Relaxed structures: Ba2SrCaTe4

In Ba2SrCaTe4, every Ca atom was replaced by Mg, Cd or Pb. Each began in the structure of Ba2SrCaTe4, and the atoms and the lattice relaxed within its symmetry.

Ba2SrCaTe4 (P2/m), relaxed in N12 (VASP):
{"group": "P2/m", "cell": {"a": 8.241, "b": 4.759, "c": 8.25, "beta": 109.44}, "sites": [["Ba", "1a", 0, 0, 0], ["Ba", "1e", 0.5, 0.5, 0], ["Ca", "1f", 0, 0.5, 0.5], ["Sr", "1g", 0.5, 0, 0.5], ["Te", "2m", 0.2374, 0, 0.729], ["Te", "2n", 0.2499, 0.5, 0.2672]]}

Ba2SrCaTe4 (P2/m), relaxed in WC (Quantum ESPRESSO):
{"group": "P2/m", "cell": {"a": 8.19, "b": 4.73, "c": 8.197, "beta": 109.45}, "sites": [["Ba", "1a", 0, 0, 0], ["Ba", "1e", 0.5, 0.5, 0], ["Ca", "1f", 0, 0.5, 0.5], ["Sr", "1g", 0.5, 0, 0.5], ["Te", "2m", 0.2376, 0, 0.7291], ["Te", "2n", 0.2501, 0.5, 0.2671]]}

Ba2SrCaTe4 (P2/m), relaxed in SCAN (VASP):
{"group": "P2/m", "cell": {"a": 8.323, "b": 4.806, "c": 8.336, "beta": 109.45}, "sites": [["Ba", "1a", 0, 0, 0], ["Ba", "1e", 0.5, 0.5, 0], ["Ca", "1f", 0, 0.5, 0.5], ["Sr", "1g", 0.5, 0, 0.5], ["Te", "2m", 0.2377, 0, 0.7292], ["Te", "2n", 0.25, 0.5, 0.2674]]}

Ba2SrCaTe4 (P2/m), relaxed in TPSSh (VASP):
{"group": "P2/m", "cell": {"a": 8.328, "b": 4.807, "c": 8.336, "beta": 109.44}, "sites": [["Ba", "1a", 0, 0, 0], ["Ba", "1e", 0.5, 0.5, 0], ["Ca", "1f", 0, 0.5, 0.5], ["Sr", "1g", 0.5, 0, 0.5], ["Te", "2m", 0.2379, 0, 0.7297], ["Te", "2n", 0.2501, 0.5, 0.2666]]}

Ba2SrCaTe4 (P2/m), relaxed in LDA (SIESTA):
{"group": "P2/m", "cell": {"a": 8.129, "b": 4.695, "c": 8.134, "beta": 109.46}, "sites": [["Ba", "1a", 0, 0, 0], ["Ba", "1e", 0.5, 0.5, 0], ["Ca", "1f", 0, 0.5, 0.5], ["Sr", "1g", 0.5, 0, 0.5], ["Te", "2m", 0.2371, 0, 0.7283], ["Te", "2n", 0.2502, 0.5, 0.2678]]}

Ba2SrMgTe4 (P2/m), relaxed in PBEsol (VASP):
{"group": "P2/m", "cell": {"a": 8.108, "b": 4.673, "c": 8.118, "beta": 109.56}, "sites": [["Ba", "1a", 0, 0, 0], ["Ba", "1f", 0, 0.5, 0.5], ["Mg", "1e", 0.5, 0.5, 0], ["Sr", "1g", 0.5, 0, 0.5], ["Te", "2m", 0.2833, 0, 0.7748], ["Te", "2n", 0.2722, 0.5, 0.245]]}

Ba2SrMgTe4 (P2/m), relaxed in HSE06 (VASP):
{"group": "P2/m", "cell": {"a": 8.201, "b": 4.724, "c": 8.204, "beta": 109.52}, "sites": [["Ba", "1a", 0, 0, 0], ["Ba", "1e", 0.5, 0.5, 0], ["Mg", "1f", 0, 0.5, 0.5], ["Sr", "1g", 0.5, 0, 0.5], ["Te", "2m", 0.2247, 0, 0.7163], ["Te", "2n", 0.2444, 0.5, 0.2728]]}

Ba2SrMgTe4 (P2/m), relaxed in LDA (SIESTA):
{"group": "P2/m", "cell": {"a": 8.039, "b": 4.641, "c": 8.058, "beta": 109.58}, "sites": [["Ba", "1a", 0, 0, 0], ["Ba", "1f", 0, 0.5, 0.5], ["Mg", "1e", 0.5, 0.5, 0], ["Sr", "1g", 0.5, 0, 0.5], ["Te", "2m", 0.2825, 0, 0.7733], ["Te", "2n", 0.2725, 0.5, 0.2461]]}

Ba2SrCdTe4 (P2/m), relaxed in PBEsol (VASP):
{"group": "P2/m", "cell": {"a": 8.135, "b": 4.679, "c": 8.199, "beta": 110.13}, "sites": [["Ba", "1a", 0, 0, 0], ["Ba", "1f", 0, 0.5, 0.5], ["Cd", "1e", 0.5, 0.5, 0], ["Sr", "1g", 0.5, 0, 0.5], ["Te", "2m", 0.2845, 0, 0.7755], ["Te", "2n", 0.267, 0.5, 0.2506]]}

Ba2SrCdTe4 (P2/m), relaxed in LDA (SIESTA):
{"group": "P2/m", "cell": {"a": 8.042, "b": 4.647, "c": 8.117, "beta": 110.03}, "sites": [["Ba", "1a", 0, 0, 0], ["Ba", "1f", 0, 0.5, 0.5], ["Cd", "1e", 0.5, 0.5, 0], ["Sr", "1g", 0.5, 0, 0.5], ["Te", "2m", 0.2839, 0, 0.7742], ["Te", "2n", 0.2689, 0.5, 0.2501]]}

Ba2SrPbTe4 (P2/m), relaxed in N12 (VASP):
{"group": "P2/m", "cell": {"a": 8.287, "b": 4.795, "c": 8.32, "beta": 109.49}, "sites": [["Ba", "1a", 0, 0, 0], ["Ba", "1f", 0, 0.5, 0.5], ["Pb", "1e", 0.5, 0.5, 0], ["Sr", "1g", 0.5, 0, 0.5], ["Te", "2m", 0.2656, 0, 0.7567], ["Te", "2n", 0.2642, 0.5, 0.2531]]}

Ba2SrPbTe4 (P2/m), relaxed in WC (Quantum ESPRESSO):
{"group": "P2/m", "cell": {"a": 8.228, "b": 4.755, "c": 8.254, "beta": 109.46}, "sites": [["Ba", "1a", 0, 0, 0], ["Ba", "1f", 0, 0.5, 0.5], ["Pb", "1e", 0.5, 0.5, 0], ["Sr", "1g", 0.5, 0, 0.5], ["Te", "2m", 0.2661, 0, 0.7573], ["Te", "2n", 0.2646, 0.5, 0.2529]]}

Ba2SrPbTe4 (P2/m), relaxed in SCAN (VASP):
{"group": "P2/m", "cell": {"a": 8.359, "b": 4.833, "c": 8.381, "beta": 109.48}, "sites": [["Ba", "1a", 0, 0, 0], ["Ba", "1f", 0, 0.5, 0.5], ["Pb", "1e", 0.5, 0.5, 0], ["Sr", "1g", 0.5, 0, 0.5], ["Te", "2m", 0.2668, 0, 0.7581], ["Te", "2n", 0.2648, 0.5, 0.2525]]}

Ba2SrPbTe4 (P2/m), relaxed in TPSSh (VASP):
{"group": "P2/m", "cell": {"a": 8.363, "b": 4.833, "c": 8.387, "beta": 109.46}, "sites": [["Ba", "1a", 0, 0, 0], ["Ba", "1f", 0, 0.5, 0.5], ["Pb", "1e", 0.5, 0.5, 0], ["Sr", "1g", 0.5, 0, 0.5], ["Te", "2m", 0.2661, 0, 0.7576], ["Te", "2n", 0.2644, 0.5, 0.2526]]}

Ba2SrPbTe4 (P2/m), relaxed in HSE06 (VASP):
{"group": "P2/m", "cell": {"a": 8.353, "b": 4.827, "c": 8.371, "beta": 109.47}, "sites": [["Ba", "1a", 0, 0, 0], ["Ba", "1f", 0, 0.5, 0.5], ["Pb", "1e", 0.5, 0.5, 0], ["Sr", "1g", 0.5, 0, 0.5], ["Te", "2m", 0.2662, 0, 0.7577], ["Te", "2n", 0.2644, 0.5, 0.2525]]}

Ba2SrPbTe4 (P2/m), relaxed in LDA (SIESTA):
{"group": "P2/m", "cell": {"a": 8.169, "b": 4.729, "c": 8.207, "beta": 109.49}, "sites": [["Ba", "1a", 0, 0, 0], ["Ba", "1f", 0, 0.5, 0.5], ["Pb", "1e", 0.5, 0.5, 0], ["Sr", "1g", 0.5, 0, 0.5], ["Te", "2m", 0.2655, 0, 0.7563], ["Te", "2n", 0.2645, 0.5, 0.2537]]}

Ba2SrPbTe4 (P2/m), held on the lattice of Ba2SrCaTe4, relaxed in r2SCAN (VASP):
{"group": "P2/m", "cell": {"a": 8.333, "b": 4.812, "c": 8.348, "beta": 109.43}, "sites": [["Ba", "1a", 0, 0, 0], ["Ba", "1e", 0.5, 0.5, 0], ["Pb", "1f", 0, 0.5, 0.5], ["Sr", "1g", 0.5, 0, 0.5], ["Te", "2m", 0.2427, 0, 0.7339], ["Te", "2n", 0.2529, 0.5, 0.2646]]}

Ba2SrPbTe4 (P2/m), held on the lattice of Ba2SrCaTe4, relaxed in PBEsol (VASP):
{"group": "P2/m", "cell": {"a": 8.206, "b": 4.739, "c": 8.212, "beta": 109.46}, "sites": [["Ba", "1a", 0, 0, 0], ["Ba", "1e", 0.5, 0.5, 0], ["Pb", "1f", 0, 0.5, 0.5], ["Sr", "1g", 0.5, 0, 0.5], ["Te", "2m", 0.2427, 0, 0.7341], ["Te", "2n", 0.2526, 0.5, 0.2643]]}

Ba2SrPbTe4 (P2/m), held on the lattice of Ba2SrCaTe4, relaxed in HSE06 (VASP):
{"group": "P2/m", "cell": {"a": 8.315, "b": 4.802, "c": 8.324, "beta": 109.45}, "sites": [["Ba", "1a", 0, 0, 0], ["Ba", "1e", 0.5, 0.5, 0], ["Pb", "1f", 0, 0.5, 0.5], ["Sr", "1g", 0.5, 0, 0.5], ["Te", "2m", 0.2424, 0, 0.7338], ["Te", "2n", 0.2525, 0.5, 0.2645]]}

Ba2SrPbTe4 (P2/m), held on the lattice of Ba2SrCaTe4, relaxed in LDA (SIESTA):
{"group": "P2/m", "cell": {"a": 8.127, "b": 4.693, "c": 8.135, "beta": 109.45}, "sites": [["Ba", "1a", 0, 0, 0], ["Ba", "1e", 0.5, 0.5, 0], ["Pb", "1f", 0, 0.5, 0.5], ["Sr", "1g", 0.5, 0, 0.5], ["Te", "2m", 0.2438, 0, 0.7345], ["Te", "2n", 0.2538, 0.5, 0.2646]]}
